Relaxed structures: Ga2PAs

The amount of Hg in Ga2PAs was varied, by putting it in place of one Ga atom in cells of 40, 16 and 8 atoms. In each cell the atoms and the lattice relaxed.

Ga2PAs (P-4m2), relaxed in r2SCAN+SOC (our DFT code):
{"group": "P-4m2", "cell": {"a": 3.93, "c": 5.557}, "sites": [["As", "1c", 0.5, 0.5, 0.5], ["Ga", "2g", 0, 0.5, 0.2415], ["P", "1a", 0, 0, 0]]}

Hg substituting for Ga in Ga2PAs (P-4m2), 5% Hg, relaxed in r2SCAN (our DFT code):
{"group": "C2", "cell": {"a": 17.616, "b": 11.154, "c": 12.45, "beta": 134.93}, "sites": [["As", "4c", 0.0498, 0.5991, 0.4001], ["As", "4c", 0.0521, 0.093, 0.397], ["As", "4c", 0.149, 0.102, 0.1976], ["As", "4c", 0.1505, 0.5986, 0.2012], ["As", "4c", 0.2484, 0.102, 0.9952], ["Ga", "2a", 0, 0.4703, 0], ["Ga", "2a", 0, 0.9705, 0], ["Ga", "2b", 0, 0.7288, 0.5], ["Ga", "4c", 0.0975, 0.2278, 0.2975], ["Ga", "4c", 0.0993, 0.9687, 0.8003], ["Ga", "4c", 0.102, 0.7282, 0.3028], ["Ga", "4c", 0.1028, 0.4733, 0.8035], ["Ga", "4c", 0.1976, 0.7308, 0.0992], ["Ga", "4c", 0.2005, 0.2295, 0.0989], ["Ga", "4c", 0.2006, 0.9677, 0.5988], ["Ga", "4c", 0.2021, 0.4725, 0.6023], ["Hg", "2b", 0, 0.2368, 0.5], ["P", "4c", 0.0473, 0.8481, 0.8976], ["P", "4c", 0.0512, 0.3508, 0.9004], ["P", "4c", 0.1499, 0.8493, 0.6998], ["P", "4c", 0.1597, 0.3577, 0.7126], ["P", "4c", 0.2471, 0.3477, 0.4982]]}

Hg substituting for Ga in Ga2PAs (P-4m2), 5% Hg, relaxed in PBEsol (our DFT code):
{"group": "C2", "cell": {"a": 17.57, "b": 11.13, "c": 12.425, "beta": 134.93}, "sites": [["As", "4c", 0.0497, 0.5991, 0.4], ["As", "4c", 0.0518, 0.0935, 0.3974], ["As", "4c", 0.149, 0.102, 0.1976], ["As", "4c", 0.1506, 0.5986, 0.2013], ["As", "4c", 0.2483, 0.1021, 0.9949], ["Ga", "2a", 0, 0.4701, 0], ["Ga", "2a", 0, 0.9703, 0], ["Ga", "2b", 0, 0.729, 0.5], ["Ga", "4c", 0.0973, 0.2278, 0.2973], ["Ga", "4c", 0.0992, 0.9684, 0.8003], ["Ga", "4c", 0.1021, 0.7283, 0.3029], ["Ga", "4c", 0.103, 0.4732, 0.8037], ["Ga", "4c", 0.1976, 0.7311, 0.0994], ["Ga", "4c", 0.2005, 0.9675, 0.5987], ["Ga", "4c", 0.2006, 0.2297, 0.0989], ["Ga", "4c", 0.202, 0.4723, 0.6022], ["Hg", "2b", 0, 0.2371, 0.5], ["P", "4c", 0.0473, 0.8481, 0.8976], ["P", "4c", 0.0512, 0.3509, 0.9005], ["P", "4c", 0.1499, 0.8494, 0.6998], ["P", "4c", 0.159, 0.3573, 0.7118], ["P", "4c", 0.247, 0.3476, 0.4981]]}

Hg substituting for Ga in Ga2PAs (P-4m2), 5% Hg, relaxed in LDA (GPAW):
{"group": "C2", "cell": {"a": 17.523, "b": 11.095, "c": 12.389, "beta": 134.94}, "sites": [["As", "4c", 0.0497, 0.5991, 0.4], ["As", "4c", 0.0517, 0.094, 0.3977], ["As", "4c", 0.1491, 0.1019, 0.1976], ["As", "4c", 0.1506, 0.5985, 0.2013], ["As", "4c", 0.2483, 0.102, 0.995], ["Ga", "2a", 0, 0.4705, 0], ["Ga", "2a", 0, 0.9707, 0], ["Ga", "2b", 0, 0.7286, 0.5], ["Ga", "4c", 0.0973, 0.2274, 0.2973], ["Ga", "4c", 0.0992, 0.969, 0.8002], ["Ga", "4c", 0.102, 0.7279, 0.3029], ["Ga", "4c", 0.1029, 0.4735, 0.8035], ["Ga", "4c", 0.1977, 0.7306, 0.0995], ["Ga", "4c", 0.2005, 0.968, 0.5986], ["Ga", "4c", 0.2006, 0.2293, 0.0989], ["Ga", "4c", 0.2019, 0.4727, 0.6021], ["Hg", "2b", 0, 0.2366, 0.5], ["P", "4c", 0.0473, 0.8481, 0.8976], ["P", "4c", 0.0512, 0.3509, 0.9004], ["P", "4c", 0.1498, 0.8494, 0.6997], ["P", "4c", 0.1583, 0.3568, 0.7108], ["P", "4c", 0.247, 0.3476, 0.4981]]}

Hg substituting for Ga in Ga2PAs (P-4m2), 5% Hg, relaxed in r2SCAN+SOC (our DFT code):
{"group": "C2", "cell": {"a": 17.609, "b": 11.151, "c": 12.447, "beta": 134.93}, "sites": [["As", "4c", 0.0498, 0.5991, 0.4001], ["As", "4c", 0.052, 0.0933, 0.3972], ["As", "4c", 0.149, 0.1018, 0.1977], ["As", "4c", 0.1505, 0.5987, 0.2011], ["As", "4c", 0.2484, 0.1019, 0.9954], ["Ga", "2a", 0, 0.4703, 0], ["Ga", "2a", 0, 0.9705, 0], ["Ga", "2b", 0, 0.7288, 0.5], ["Ga", "4c", 0.0976, 0.2279, 0.2976], ["Ga", "4c", 0.0993, 0.9688, 0.8002], ["Ga", "4c", 0.1019, 0.7282, 0.3027], ["Ga", "4c", 0.1028, 0.4731, 0.8034], ["Ga", "4c", 0.1977, 0.7309, 0.0992], ["Ga", "4c", 0.2004, 0.2295, 0.099], ["Ga", "4c", 0.2006, 0.9679, 0.5989], ["Ga", "4c", 0.2019, 0.4724, 0.6022], ["Hg", "2b", 0, 0.2368, 0.5], ["P", "4c", 0.0474, 0.8482, 0.8976], ["P", "4c", 0.0511, 0.3508, 0.9004], ["P", "4c", 0.1499, 0.8493, 0.6998], ["P", "4c", 0.1591, 0.3572, 0.7119], ["P", "4c", 0.2472, 0.3477, 0.4983]]}

Hg substituting for Ga in Ga2PAs (P-4m2), 12.5% Hg, relaxed in r2SCAN (our DFT code):
16
Lattice="0 7.8705 0 -7.9646 0 0 -3.9823 -3.9353 5.6169" pbc="T T T"
P -7.865 3.935 0.05
P -4.082 3.935 0.05
Ga -7.954 1.97 1.353
Ga -3.993 1.97 1.353
Ga -7.954 5.901 1.353
Ga -3.993 5.901 1.353
As -5.973 2.013 2.754
As -1.991 1.964 2.791
As -5.973 5.857 2.754
As -1.991 5.906 2.791
Ga -9.956 3.935 4.247
Ga -9.956 0 4.265
Ga -5.973 3.935 4.255
Hg -5.973 0 4.364
P -7.967 3.935 5.602
P -3.98 3.935 5.602

Hg substituting for Ga in Ga2PAs (P-4m2), 12.5% Hg, relaxed in PBEsol (our DFT code):
16
Lattice="0 7.8533 0 -7.9413 0 0 -3.9706 -3.9266 5.6022" pbc="T T T"
P -7.846 3.927 0.048
P -4.066 3.927 0.048
Ga -7.929 1.964 1.347
Ga -3.983 1.964 1.347
Ga -7.929 5.889 1.347
Ga -3.983 5.889 1.347
As -5.956 1.998 2.754
As -1.985 1.96 2.782
As -5.956 5.855 2.754
As -1.985 5.893 2.782
Ga -9.927 3.927 4.237
Ga -5.956 3.927 4.24
Ga -9.927 0 4.253
Hg -5.956 0 4.359
P -7.944 3.927 5.585
P -3.968 3.927 5.585

Hg substituting for Ga in Ga2PAs (P-4m2), 12.5% Hg, relaxed in LDA (GPAW):
16
Lattice="0 7.8331 0 -7.9088 0 0 -3.9544 -3.9166 5.5825" pbc="T T T"
P -7.821 3.917 0.044
P -4.042 3.917 0.044
Ga -7.897 1.959 1.347
Ga -3.966 1.959 1.347
Ga -7.897 5.874 1.347
Ga -3.966 5.874 1.347
As -5.932 1.989 2.749
As -5.932 5.844 2.749
As -1.977 1.956 2.773
As -1.977 5.877 2.773
Ga -9.886 0 4.232
Ga -9.886 3.917 4.219
Ga -5.932 3.917 4.219
Hg -5.932 0 4.336
P -7.91 3.917 5.566
P -3.953 3.917 5.566

Hg substituting for Ga in Ga2PAs (P-4m2), 12.5% Hg, relaxed in r2SCAN+SOC (our DFT code):
16
Lattice="0 7.8657 0 -7.9611 0 0 -3.9805 -3.9328 5.6126" pbc="T T T"
P -7.867 3.933 0.045
P -4.074 3.933 0.045
Ga -7.951 1.969 1.352
Ga -3.991 1.969 1.352
Ga -7.951 5.897 1.352
Ga -3.991 5.897 1.352
As -5.971 2.009 2.754
As -1.99 1.963 2.789
As -5.971 5.857 2.754
As -1.99 5.903 2.789
Ga -9.951 3.933 4.244
Ga -9.951 0 4.263
Ga -5.971 3.933 4.252
Hg -5.971 0 4.361
P -7.964 3.933 5.598
P -3.978 3.933 5.598

Hg substituting for Ga in Ga2PAs (P-4m2), 25% Hg, relaxed in r2SCAN (our DFT code):
8
Lattice="4.0491 3.8387 0 4.0491 -3.8387 0 0 3.8387 -5.7963" pbc="T T T"
P 0.101 3.839 -5.77
P 3.948 3.839 -5.77
Ga 4.049 1.919 -4.399
Ga 4.049 5.758 -4.399
As 2.025 1.8 -3.006
As 6.074 2.038 -3.006
Ga 2.025 0 -1.317
Hg 6.074 0 -1.312

Hg substituting for Ga in Ga2PAs (P-4m2), 25% Hg, relaxed in PBEsol (our DFT code):
8
Lattice="4.0355 3.8259 0 4.0355 -3.8259 0 0 3.8259 -5.7739" pbc="T T T"
P 0.089 3.826 -5.754
P 3.946 3.826 -5.754
Ga 4.035 1.913 -4.381
Ga 4.035 5.739 -4.381
As 2.018 1.804 -2.988
As 6.053 2.022 -2.988
Ga 2.018 0 -1.31
Hg 6.053 0 -1.313

Hg substituting for Ga in Ga2PAs (P-4m2), 25% Hg, relaxed in LDA (GPAW):
8
Lattice="4.015 3.8342 0 4.015 -3.8342 0 0 3.8342 -5.7256" pbc="T T T"
P 0.081 3.834 -5.709
P 3.934 3.834 -5.709
Ga 4.015 1.917 -4.339
Ga 4.015 5.751 -4.339
As 2.007 1.822 -2.952
As 6.022 2.012 -2.952
Ga 2.007 0 -1.317
Hg 6.022 0 -1.31

Hg substituting for Ga in Ga2PAs (P-4m2), 25% Hg, relaxed in r2SCAN+SOC (our DFT code):
8
Lattice="4.0371 3.8516 0 4.0371 -3.8516 0 0 3.8516 -5.7738" pbc="T T T"
P 0.095 3.852 -5.749
P 3.942 3.852 -5.749
Ga 4.037 1.926 -4.383
Ga 4.037 5.777 -4.383
As 2.019 1.82 -2.985
As 6.056 2.032 -2.985
Ga 2.019 0 -1.323
Hg 6.056 0 -1.311
